Relaxed structures: GeBi4Te7

The amount of Li in GeBi4Te7 was varied, by putting it in place of one Bi atom (site 2 of 2) in cells of 36 and 12 atoms. In each cell the atoms and the lattice relaxed.

GeBi4Te7 (P-3m1), relaxed in LDA (GPAW):
{"group": "P-3m1", "cell": {"a": 4.305, "c": 23.236}, "sites": [["Bi", "2d", "1/3", "2/3", 0.1563], ["Bi", "2d", "1/3", "2/3", 0.4134], ["Ge", "1a", 0, 0, 0], ["Te", "1b", 0, 0, 0.5], ["Te", "2c", 0, 0, 0.2312], ["Te", "2d", "1/3", "2/3", 0.6615], ["Te", "2d", "1/3", "2/3", 0.9312]]}

GeBi4Te7 (P-3m1), relaxed in optB88-vdW (CP2K):
{"group": "P-3m1", "cell": {"a": 4.467, "c": 24.453}, "sites": [["Bi", "2d", "1/3", "2/3", 0.155], ["Bi", "2d", "1/3", "2/3", 0.415], ["Ge", "1a", 0, 0, 0], ["Te", "1b", 0, 0, 0.5], ["Te", "2c", 0, 0, 0.2273], ["Te", "2d", "1/3", "2/3", 0.6575], ["Te", "2d", "1/3", "2/3", 0.9306]]}

Li substituting for Bi (site 2 of 2) in GeBi4Te7 (P-3m1), 8.33% Li, relaxed in r2SCAN+rVV10 (our DFT code):
{"group": "P31m", "cell": {"a": 7.493, "c": 24.128}, "sites": [["Bi", "1a", 0, 0, 0.8422], ["Bi", "2b", "1/3", "2/3", 0.5904], ["Bi", "2b", "1/3", "2/3", 0.8418], ["Bi", "3c", 0, 0.661, 0.4202], ["Bi", "3c", 0, 0.6664, 0.1543], ["Ge", "3c", 0, 0.3333, 0.9982], ["Li", "1a", 0, 0, 0.5865], ["Te", "1a", 0, 0, 0.0668], ["Te", "1a", 0, 0, 0.3479], ["Te", "2b", "1/3", "2/3", 0.0669], ["Te", "2b", "1/3", "2/3", 0.3451], ["Te", "3c", 0, 0.3243, 0.5021], ["Te", "3c", 0, 0.3325, 0.7696], ["Te", "3c", 0, 0.3329, 0.2269], ["Te", "3c", 0, 0.6663, 0.9303], ["Te", "3c", 0, 0.6785, 0.6546]]}

Li substituting for Bi (site 2 of 2) in GeBi4Te7 (P-3m1), 8.33% Li, relaxed in rVV10 (our DFT code):
{"group": "P31m", "cell": {"a": 7.665, "c": 24.105}, "sites": [["Bi", "1a", 0, 0, 0.839], ["Bi", "2b", "1/3", "2/3", 0.5907], ["Bi", "2b", "1/3", "2/3", 0.8392], ["Bi", "3c", 0, 0.6602, 0.419], ["Bi", "3c", 0, 0.6667, 0.1578], ["Ge", "3c", 0, 0.3342, 0.9984], ["Li", "1a", 0, 0, 0.5867], ["Te", "1a", 0, 0, 0.0689], ["Te", "1a", 0, 0, 0.3459], ["Te", "2b", "1/3", "2/3", 0.069], ["Te", "2b", "1/3", "2/3", 0.3429], ["Te", "3c", 0, 0.3234, 0.5024], ["Te", "3c", 0, 0.3326, 0.2313], ["Te", "3c", 0, 0.3334, 0.7659], ["Te", "3c", 0, 0.6667, 0.9287], ["Te", "3c", 0, 0.6827, 0.6553]]}

Li substituting for Bi (site 2 of 2) in GeBi4Te7 (P-3m1), 8.33% Li, relaxed in optB88-vdW (CP2K):
{"group": "P31m", "cell": {"a": 7.68, "c": 24.281}, "sites": [["Bi", "1a", 0, 0, 0.8399], ["Bi", "2b", "1/3", "2/3", 0.5899], ["Bi", "2b", "1/3", "2/3", 0.8403], ["Bi", "3c", 0, 0.6592, 0.4192], ["Bi", "3c", 0, 0.6667, 0.1565], ["Ge", "3c", 0, 0.334, 0.9983], ["Li", "1a", 0, 0, 0.5912], ["Te", "1a", 0, 0, 0.069], ["Te", "1a", 0, 0, 0.3464], ["Te", "2b", "1/3", "2/3", 0.069], ["Te", "2b", "1/3", "2/3", 0.343], ["Te", "3c", 0, 0.3217, 0.5019], ["Te", "3c", 0, 0.3326, 0.2301], ["Te", "3c", 0, 0.3332, 0.7669], ["Te", "3c", 0, 0.6665, 0.9287], ["Te", "3c", 0, 0.6802, 0.6548]]}

Li substituting for Bi (site 2 of 2) in GeBi4Te7 (P-3m1), 25% Li, relaxed in r2SCAN+rVV10 (our DFT code):
12
Lattice="4.3049 0 0 -2.1525 3.7282 0 0 0 22.9216" pbc="T T T"
Ge 0 0 0.202
Te 2.152 1.243 1.824
Bi 0 2.485 3.995
Te 0 0 5.793
Te 2.152 1.243 8.009
Li 0 2.485 9.372
Te 0 0 10.919
Bi 2.152 1.243 12.906
Te 0 2.485 14.707
Te 0 0 17.566
Bi 2.152 1.243 19.333
Te 0 2.485 21.445

Li substituting for Bi (site 2 of 2) in GeBi4Te7 (P-3m1), 25% Li, relaxed in rVV10 (our DFT code):
12
Lattice="4.4268 0 0 -2.2134 3.8338 0 0 0 22.8478" pbc="T T T"
Ge 0 0 0.152
Te 2.213 1.278 1.825
Bi 0 2.556 3.981
Te 0 0 5.791
Te 2.213 1.278 8.07
Li 0 2.556 9.371
Te 0 0 10.918
Bi 2.213 1.278 12.932
Te 0 2.556 14.751
Te 0 0 17.394
Bi 2.213 1.278 19.172
Te 0 2.556 21.306

Li substituting for Bi (site 2 of 2) in GeBi4Te7 (P-3m1), 25% Li, relaxed in LDA (GPAW):
12
Lattice="4.2472 0 0 -2.1236 3.6781 0 0 0 22.1064" pbc="T T T"
Ge 0 0 0.149
Te 2.124 1.226 1.719
Bi 0 2.452 3.849
Te 0 0 5.646
Te 2.124 1.226 7.775
Li 0 2.452 9.099
Te 0 0 10.557
Bi 2.124 1.226 12.522
Te 0 2.452 14.332
Te 0 0 16.767
Bi 2.124 1.226 18.55
Te 0 2.452 20.62

Li substituting for Bi (site 2 of 2) in GeBi4Te7 (P-3m1), 25% Li, relaxed in optB88-vdW (CP2K):
12
Lattice="4.4293 0 0 -2.2146 3.8359 0 0 0 23.0133" pbc="T T T"
Ge 0 0 0.17
Te 2.215 1.279 1.855
Bi 0 2.557 4.013
Te 0 0 5.842
Te 2.215 1.279 8.121
Li 0 2.557 9.386
Te 0 0 10.989
Bi 2.215 1.279 13.008
Te 0 2.557 14.838
Te 0 0 17.546
Bi 2.215 1.279 19.343
Te 0 2.557 21.463
